Relaxed structures: Ca2ScAg4Ge3

In Ca2ScAg4Ge3, a fraction x of the Ca atoms was replaced by Sr. Every composition used one cell of 20 atoms with 4 of these sites, and the atoms and the lattice relaxed.

SrCa3Sc2Ag8Ge6 (Fmm2), relaxed in PBEsol:
{"group": "Fmm2", "cell": {"a": 8.331, "b": 8.391, "c": 23.822}, "sites": [["Ag", "4a", 0, 0, 0.327], ["Ag", "4a", 0, 0, 0.8262], ["Ag", "8b", 0.25, 0.25, 0.1738], ["Ag", "8c", 0, 0.2497, 0.9992], ["Ag", "8d", 0.2493, 0, 0.9993], ["Ca", "4a", 0, 0, 0.1113], ["Ca", "8b", 0.25, 0.25, 0.3877], ["Ge", "4a", 0, 0, 0.4324], ["Ge", "4a", 0, 0, 0.9319], ["Ge", "8b", 0.25, 0.25, 0.0664], ["Ge", "8d", 0.249, 0, 0.7502], ["Sc", "8c", 0, 0.2474, 0.251], ["Sr", "4a", 0, 0, 0.6161]]}

SrCaScAg4Ge3 (I212121), relaxed in PBEsol:
{"group": "I2_12_12_1", "cell": {"a": 5.958, "b": 5.958, "c": 23.763}, "sites": [["Ag", "4b", 0.25, 0.0016, 0], ["Ag", "4b", 0.25, 0.499, 0], ["Ag", "4c", 0, 0.25, 0.3266], ["Ag", "4c", 0, 0.25, 0.8256], ["Ca", "4c", 0, 0.25, 0.1112], ["Ge", "4a", 0.2479, 0, 0.75], ["Ge", "4c", 0, 0.25, 0.4338], ["Ge", "4c", 0, 0.25, 0.9331], ["Sc", "4a", 0.2441, 0.5, 0.25], ["Sr", "4c", 0, 0.25, 0.616]]}

Sr3CaSc2Ag8Ge6 (Fmm2), relaxed in PBEsol:
{"group": "Fmm2", "cell": {"a": 8.463, "b": 8.521, "c": 23.694}, "sites": [["Ag", "4a", 0, 0, 0.1739], ["Ag", "4a", 0, 0, 0.6751], ["Ag", "8b", 0.25, 0.25, 0.3259], ["Ag", "8c", 0, 0.2491, 0.4993], ["Ag", "8d", 0.2494, 0, 0.4992], ["Ca", "4a", 0, 0, 0.3889], ["Ge", "4a", 0, 0, 0.0648], ["Ge", "4a", 0, 0, 0.5656], ["Ge", "8b", 0.25, 0.25, 0.4333], ["Ge", "8c", 0, 0.2489, 0.7502], ["Sc", "8d", 0.2466, 0, 0.251], ["Sr", "4a", 0, 0, 0.8841], ["Sr", "8b", 0.25, 0.25, 0.1151]]}

Sr2ScAg4Ge3 (P-4m2), relaxed in r2SCAN:
{"group": "P-4m2", "cell": {"a": 4.319, "c": 11.964}, "sites": [["Ag", "1c", 0.5, 0.5, 0.5], ["Ag", "1d", 0, 0, 0.5], ["Ag", "2g", 0, 0.5, 0.151], ["Ge", "1b", 0.5, 0.5, 0], ["Ge", "2g", 0, 0.5, 0.3688], ["Sc", "1a", 0, 0, 0], ["Sr", "2g", 0, 0.5, 0.729]]}

Sr2ScAg4Ge3 (P-4m2), relaxed in PBEsol:
{"group": "P-4m2", "cell": {"a": 4.279, "c": 11.811}, "sites": [["Ag", "1c", 0.5, 0.5, 0.5], ["Ag", "1d", 0, 0, 0.5], ["Ag", "2g", 0, 0.5, 0.1506], ["Ge", "1b", 0.5, 0.5, 0], ["Ge", "2g", 0, 0.5, 0.3692], ["Sc", "1a", 0, 0, 0], ["Sr", "2g", 0, 0.5, 0.7299]]}
